Relaxed structures: BiFeO3

Biaxial strain was applied to BiFeO3 in the (001) plane. Positive strain is tensile. Indices refer to the conventional cell of the ordered crystal (P4mm). The atoms and the rest of the lattice relaxed, so that the only stress is the imposed one.

BiFeO3 (P4mm), -1.6% biaxial strain in the (001) plane, spin-polarized, relaxed in rev-vdW-DF2 (VASP):
{"group": "P4mm", "cell": {"a": 3.655, "c": 4.842}, "sites": [["Bi", "1b", 0.5, 0.5, 0.9626], ["Fe", "1a", 0, 0, 0.5238], ["O", "1a", 0, 0, 0.1391], ["O", "2c", 0, 0.5, 0.6663]]}
